Computed properties of Sc4Se3S2O2 (Amm2)

Sc4Se3S2O2 was built from La4Se3S2O2 (Amm2; itself made from La4Se3O4 by substitution) by replacing La by Sc.

Method
PBE: plane-wave DFT (VASP), gave the structure

Computing times, on virtual CPUs of a shared server
Method | k-points | One run
PBE (VASP) | 3×8×8 | 3.3 min on 4 CPUs
One run is the wall time to compute the 11-atom cell from scratch, at fixed geometry with those k-points, plus any analysis of its bands, orbitals and charges, which differs between methods.

An atom moved by 1.8 Å as the cell relaxed, so its bonds may not be those that it was built with. The formation energy's elemental references include the S8 molecule.

Structure
{"space_group": "Amm2 (No. 38)", "abc_angstrom": [8.934, 4.114, 14.494], "angles": [90, 90, 90], "sites": [["O", "4c", 0.2373, 0, 0.0558], ["S", "2b", 0.5, 0, 0.6265], ["S", "2a", 0, 0, 0.6636], ["Se", "4c", 0.3642, 0, 0.3919], ["Se", "2a", 0, 0, 0.4266], ["Sc", "4c", 0.2421, 0, 0.57], ["Sc", "2b", 0.5, 0, 0.0014], ["Sc", "2a", 0, 0, 0.0453]]}

Properties
Property | PBE
Band gap (eV) | 1.31
Formation energy (eV/atom) | −2.000
Volume per atom (Å³) | 24.21
Harmonic-mean hole mass (m_e) | 1.24

In PBE the gap is direct; the valence edge is mainly Se p and S p; the conduction edge is mainly Sc d. The machine-learned potential MACE-MPA-0 has no result, as it relaxes the crystal to another structure.